La2NiAuGe4 (Amm2)

This crystal was modelled from La2NiCuGe4 (Amm2) by replacing Cu by Au.

PBEsol: plane-wave DFT (VASP), gave the structure
SevenNet-0: machine-learned potential, relaxed for itself

Computing times, on virtual CPUs of a shared Intel Xeon server
Method | k-points | One run
PBEsol (VASP) | 8×8×8 | 2.5 min on 12 CPUs
mBEEF (VASP) | 8×8×8 | 8.4 min on 8 CPUs
SevenNet-0 | n/a | under 1 s on 1 CPU
One run is the wall time to compute the 8-atom cell from scratch, at fixed geometry with those k-points, plus any analysis of its bands, orbitals and charges, which differs between methods.

The properties listed below are for a state with no moment on Ni. The density of states is a broadened average over interpolated bands, and can be 20% or more from the value at the Fermi level itself.

The crystal is orthorhombic, Amm2 (No. 38), with a = 4.327 Å, b = 4.326 Å, c = 17.229 Å. Its sites are Ni 2a (0, 0, 0.2098); Au 2b (1/2, 0, 0.5648); Ge 2a (0, 0, 0.6494), 2a (0, 0, 0.3458), 2b (1/2, 0, 0.4209), 2b (1/2, 0, 0.1494); La 2a (0, 0, 0.9978), 2b (1/2, 0, 0.7855).

Method | Formation energy (eV/atom) | Volume per atom (Å³) | Bulk modulus (GPa) | Density of states at E_F (states/eV per atom)
PBEsol | −0.768 | 20.16 | n/a | 0.36
SevenNet-0 | −0.759 | 21.04 | 88 | n/a

It has no band gap in PBEsol.

At 0 K, SevenNet-0 finds no imaginary vibration in a supercell of 32 atoms.